Relaxed structures: Pd5AgZn4

Films of Pd5AgZn4 were cut with (110) or (101) faces. Each has the bulk's composition, and bare surfaces. Indices refer to the conventional cell of the ordered crystal (P4/mmm). On the tetragonal axes of the simpler crystal in which Zn and Ag aren't told apart, (110) is of the type {110} and (101) is of the type {501}. The in-plane lattice was held at the bulk's, and all atoms relaxed.

Pd5AgZn4 (P4/mmm), relaxed in PBEsol:
{"group": "P4/mmm", "cell": {"a": 2.891, "c": 16.828}, "sites": [["Ag", "1d", 0.5, 0.5, 0.5], ["Pd", "1a", 0, 0, 0], ["Pd", "2g", 0, 0, 0.195], ["Pd", "2g", 0, 0, 0.3856], ["Zn", "2h", 0.5, 0.5, 0.0979], ["Zn", "2h", 0.5, 0.5, 0.2932]]}

Pd5AgZn4 (P4/mmm), relaxed in r2SCAN+rVV10:
{"group": "P4/mmm", "cell": {"a": 2.903, "c": 16.772}, "sites": [["Ag", "1d", 0.5, 0.5, 0.5], ["Pd", "1a", 0, 0, 0], ["Pd", "2g", 0, 0, 0.1945], ["Pd", "2g", 0, 0, 0.3846], ["Zn", "2h", 0.5, 0.5, 0.0976], ["Zn", "2h", 0.5, 0.5, 0.2927]]}

The (110) surface of Pd5AgZn4 (P4/mmm), 8.2 Å film, relaxed in r2SCAN:
40
Lattice="16.8969 0 0 0 4.1198 0 0 0 19.1323" pbc="T T F"
Zn 1.632 0 6.42
Zn 4.909 0 6.428
Zn 11.988 0 6.428
Zn 15.265 0 6.42
Ag 8.448 0 6.486
Pd 0 2.06 6.535
Pd 3.251 2.06 6.553
Pd 6.417 2.06 6.56
Pd 10.48 2.06 6.56
Pd 13.646 2.06 6.553
Pd 0 0 8.539
Pd 3.248 0 8.539
Pd 6.477 0 8.517
Pd 10.42 0 8.517
Pd 13.649 0 8.539
Zn 1.629 2.06 8.539
Ag 8.448 2.06 8.518
Zn 15.268 2.06 8.539
Zn 4.914 2.06 8.569
Zn 11.983 2.06 8.569
Zn 1.629 0 10.593
Zn 4.914 0 10.564
Ag 8.448 0 10.614
Zn 11.983 0 10.564
Zn 15.268 0 10.593
Pd 0 2.06 10.593
Pd 3.248 2.06 10.593
Pd 6.477 2.06 10.615
Pd 10.42 2.06 10.615
Pd 13.649 2.06 10.593
Pd 0 0 12.597
Pd 3.251 0 12.579
Pd 6.417 0 12.572
Pd 10.48 0 12.572
Pd 13.646 0 12.579
Ag 8.448 2.06 12.646
Zn 1.632 2.06 12.712
Zn 4.909 2.06 12.705
Zn 11.988 2.06 12.705
Zn 15.265 2.06 12.712

The (110) surface of Pd5AgZn4 (P4/mmm), 8.2 Å film, relaxed in PBEsol:
40
Lattice="16.828 0 0 0 4.0883 0 0 0 19.1323" pbc="T T F"
Zn 1.631 0 6.435
Zn 4.909 0 6.44
Zn 11.919 0 6.44
Zn 15.197 0 6.435
Ag 8.414 0 6.515
Pd 0 2.044 6.562
Pd 3.252 2.044 6.576
Pd 6.423 2.044 6.592
Pd 10.405 2.044 6.592
Pd 13.576 2.044 6.576
Pd 0 0 8.543
Pd 3.245 0 8.542
Pd 6.472 0 8.526
Pd 10.356 0 8.526
Pd 13.583 0 8.542
Ag 8.414 2.044 8.536
Zn 1.627 2.044 8.551
Zn 4.904 2.044 8.578
Zn 11.924 2.044 8.578
Zn 15.201 2.044 8.551
Zn 1.627 0 10.582
Zn 4.904 0 10.554
Ag 8.414 0 10.597
Zn 11.924 0 10.554
Zn 15.201 0 10.582
Pd 0 2.044 10.589
Pd 3.245 2.044 10.59
Pd 6.472 2.044 10.606
Pd 10.356 2.044 10.606
Pd 13.583 2.044 10.59
Pd 6.423 0 12.541
Pd 10.405 0 12.541
Pd 0 0 12.571
Pd 3.252 0 12.556
Pd 13.576 0 12.556
Ag 8.414 2.044 12.618
Zn 1.631 2.044 12.697
Zn 4.909 2.044 12.692
Zn 11.919 2.044 12.692
Zn 15.197 2.044 12.697

The (110) surface of Pd5AgZn4 (P4/mmm), 8.2 Å film, relaxed in r2SCAN+rVV10:
40
Lattice="16.7719 0 0 0 4.1056 0 0 0 19.1323" pbc="T T F"
Zn 1.62 0 6.415
Zn 4.874 0 6.427
Zn 11.898 0 6.427
Zn 15.152 0 6.415
Ag 8.386 0 6.492
Pd 0 2.053 6.536
Pd 3.226 2.053 6.556
Pd 6.377 2.053 6.568
Pd 10.395 2.053 6.568
Pd 13.546 2.053 6.556
Pd 0 0 8.538
Pd 3.223 0 8.539
Pd 6.431 0 8.521
Pd 10.341 0 8.521
Pd 13.549 0 8.539
Zn 1.615 2.053 8.543
Ag 8.386 2.053 8.527
Zn 15.157 2.053 8.543
Zn 4.875 2.053 8.571
Zn 11.896 2.053 8.571
Zn 1.615 0 10.59
Zn 4.875 0 10.561
Ag 8.386 0 10.606
Zn 11.896 0 10.561
Zn 15.157 0 10.59
Pd 0 2.053 10.594
Pd 3.223 2.053 10.593
Pd 6.431 2.053 10.611
Pd 10.341 2.053 10.611
Pd 13.549 2.053 10.593
Pd 0 0 12.596
Pd 3.226 0 12.576
Pd 6.377 0 12.564
Pd 10.395 0 12.564
Pd 13.546 0 12.576
Ag 8.386 2.053 12.64
Zn 1.62 2.053 12.717
Zn 4.874 2.053 12.705
Zn 11.898 2.053 12.705
Zn 15.152 2.053 12.717

The (101) surface of Pd5AgZn4 (P4/mmm), 11.4 Å film, relaxed in r2SCAN:
40
Lattice="17.1462 0 0 0 2.9131 0 0 0 23.8386" pbc="T T F"
Zn 1.251 1.457 6.569
Pd 10.318 0 6.678
Pd 13.441 0 7.144
Zn 4.67 1.457 7.137
Pd 16.618 0 7.629
Ag 8.102 1.457 7.571
Pd 2.75 0 8.067
Zn 11.638 1.457 8.225
Pd 5.977 0 8.701
Zn 14.771 1.457 8.716
Zn 0.848 1.457 9.314
Pd 9.809 0 9.397
Zn 4.138 1.457 9.86
Pd 12.955 0 10.01
Pd 16.103 0 10.472
Ag 7.623 1.457 10.485
Pd 2.255 0 10.972
Zn 11.059 1.457 11.116
Pd 5.419 0 11.568
Zn 14.306 1.457 11.708
Zn 0.383 1.457 12.131
Pd 9.27 0 12.271
Zn 3.63 1.457 12.723
Pd 12.433 0 12.866
Pd 15.732 0 13.367
Ag 7.066 1.457 13.353
Pd 1.733 0 13.829
Zn 10.55 1.457 13.979
Pd 4.879 0 14.442
Zn 13.841 1.457 14.524
Pd 8.712 0 15.138
Zn 17.064 1.457 15.122
Zn 3.051 1.457 15.613
Pd 11.939 0 15.772
Pd 15.218 0 16.21
Ag 6.587 1.457 16.267
Pd 1.248 0 16.694
Zn 10.018 1.457 16.702
Pd 4.371 0 17.161
Zn 13.438 1.457 17.269

The (101) surface of Pd5AgZn4 (P4/mmm), 11.4 Å film, relaxed in PBEsol:
40
Lattice="17.0745 0 0 0 2.8908 0 0 0 23.8386" pbc="T T F"
Zn 1.242 1.445 6.597
Pd 10.268 0 6.729
Pd 13.349 0 7.177
Zn 4.661 1.445 7.165
Pd 16.526 0 7.645
Ag 8.076 1.445 7.616
Pd 2.738 0 8.095
Zn 11.573 1.445 8.285
Pd 5.973 0 8.729
Zn 14.694 1.445 8.73
Zn 0.836 1.445 9.319
Pd 9.74 0 9.429
Zn 4.131 1.445 9.866
Pd 12.904 0 10.036
Pd 16.022 0 10.476
Ag 7.587 1.445 10.502
Pd 2.25 0 10.968
Zn 11.009 1.445 11.132
Pd 5.415 0 11.568
Zn 14.245 1.445 11.727
Zn 0.383 1.445 12.112
Pd 9.212 0 12.27
Zn 3.619 1.445 12.707
Pd 12.377 0 12.871
Ag 7.04 1.445 13.337
Pd 15.68 0 13.363
Pd 1.723 0 13.803
Zn 10.497 1.445 13.972
Pd 4.887 0 14.409
Zn 13.792 1.445 14.52
Pd 8.654 0 15.109
Zn 17.008 1.445 15.108
Zn 3.055 1.445 15.554
Pd 11.889 0 15.744
Pd 15.176 0 16.194
Ag 6.552 1.445 16.222
Pd 1.278 0 16.662
Zn 9.967 1.445 16.674
Pd 4.359 0 17.11
Zn 13.386 1.445 17.242

The (101) surface of Pd5AgZn4 (P4/mmm), 11.4 Å film, relaxed in r2SCAN+rVV10:
40
Lattice="17.0213 0 0 0 2.9031 0 0 0 23.8386" pbc="T T F"
Zn 1.245 1.452 6.567
Pd 10.266 0 6.696
Pd 13.353 0 7.146
Zn 4.653 1.452 7.137
Pd 16.484 0 7.622
Ag 8.056 1.452 7.59
Pd 2.734 0 8.071
Zn 11.568 1.452 8.25
Pd 5.942 0 8.714
Zn 14.66 1.452 8.73
Zn 0.837 1.452 9.302
Pd 9.744 0 9.414
Zn 4.108 1.452 9.858
Pd 12.866 0 10.026
Pd 15.987 0 10.471
Ag 7.572 1.452 10.492
Pd 2.231 0 10.961
Zn 10.983 1.452 11.132
Pd 5.384 0 11.563
Zn 14.206 1.452 11.715
Zn 0.376 1.452 12.123
Pd 9.198 0 12.276
Zn 3.598 1.452 12.706
Pd 12.351 0 12.877
Ag 7.009 1.452 13.346
Pd 15.616 0 13.368
Pd 1.716 0 13.813
Zn 10.474 1.452 13.98
Pd 4.838 0 14.425
Zn 13.745 1.452 14.536
Pd 8.64 0 15.125
Zn 16.943 1.452 15.109
Zn 3.014 1.452 15.588
Pd 11.848 0 15.768
Pd 15.119 0 16.217
Ag 6.525 1.452 16.248
Pd 1.229 0 16.693
Zn 9.929 1.452 16.702
Pd 4.316 0 17.142
Zn 13.336 1.452 17.272
